Relaxed structures: LaPd2Sb2

In LaPd2Sb2, one La atom in 6 was replaced by K, Ca or Sr. All runs used one cell of 30 atoms, in which the atoms and the lattice relaxed.

K substituting for La in LaPd2Sb2 (P4/nmm), 1 in 6, relaxed in LDA (VASP):
{"group": "Cmm2", "cell": {"a": 6.515, "b": 19.486, "c": 10.377}, "sites": [["K", "2a", 0, 0, 0.2417], ["La", "2b", 0, 0.5, 0.7593], ["La", "4e", 0, 0.1645, 0.7582], ["La", "4e", 0, 0.3348, 0.2435], ["Pd", "2a", 0, 0, 0.6305], ["Pd", "2b", 0, 0.5, 0.3764], ["Pd", "4c", 0.25, 0.25, 0.0019], ["Pd", "4e", 0, 0.1689, 0.3747], ["Pd", "4e", 0, 0.3336, 0.6241], ["Pd", "8f", 0.2371, 0.4139, 0.9961], ["Sb", "2a", 0, 0, 0.8791], ["Sb", "2b", 0, 0.5, 0.1279], ["Sb", "4c", 0.25, 0.25, 0.5018], ["Sb", "4e", 0, 0.1657, 0.1268], ["Sb", "4e", 0, 0.3295, 0.8691], ["Sb", "8f", 0.2486, 0.0833, 0.5001]]}

Ca substituting for La in LaPd2Sb2 (P4/nmm), 1 in 6, relaxed in LDA (VASP):
{"group": "Cmm2", "cell": {"a": 6.503, "b": 19.468, "c": 10.348}, "sites": [["Ca", "2a", 0, 0, 0.2308], ["La", "2b", 0, 0.5, 0.7583], ["La", "4e", 0, 0.1656, 0.7587], ["La", "4e", 0, 0.3342, 0.2434], ["Pd", "2a", 0, 0, 0.6284], ["Pd", "2b", 0, 0.5, 0.376], ["Pd", "4c", 0.25, 0.25, 0.0014], ["Pd", "4e", 0, 0.167, 0.3739], ["Pd", "4e", 0, 0.3333, 0.6254], ["Pd", "8f", 0.2437, 0.4164, 0.9995], ["Sb", "2a", 0, 0, 0.8757], ["Sb", "2b", 0, 0.5, 0.1295], ["Sb", "4c", 0.25, 0.25, 0.5003], ["Sb", "4e", 0, 0.1656, 0.1266], ["Sb", "4e", 0, 0.3319, 0.8721], ["Sb", "8f", 0.2488, 0.0832, 0.4999]]}

Sr substituting for La in LaPd2Sb2 (P4/nmm), 1 in 6, relaxed in LDA (VASP):
{"group": "Cmm2", "cell": {"a": 6.52, "b": 19.518, "c": 10.339}, "sites": [["La", "2b", 0, 0.5, 0.7593], ["La", "4e", 0, 0.1655, 0.7584], ["La", "4e", 0, 0.3341, 0.2427], ["Pd", "2a", 0, 0, 0.6286], ["Pd", "2b", 0, 0.5, 0.3769], ["Pd", "4c", 0.25, 0.25, 0.0011], ["Pd", "4e", 0, 0.167, 0.3743], ["Pd", "4e", 0, 0.3327, 0.6242], ["Pd", "8f", 0.2414, 0.4153, 0.9978], ["Sb", "2a", 0, 0, 0.877], ["Sb", "2b", 0, 0.5, 0.1283], ["Sb", "4c", 0.25, 0.25, 0.4993], ["Sb", "4e", 0, 0.1661, 0.1259], ["Sb", "4e", 0, 0.331, 0.8708], ["Sb", "8f", 0.2494, 0.0834, 0.5013], ["Sr", "2a", 0, 0, 0.2399]]}
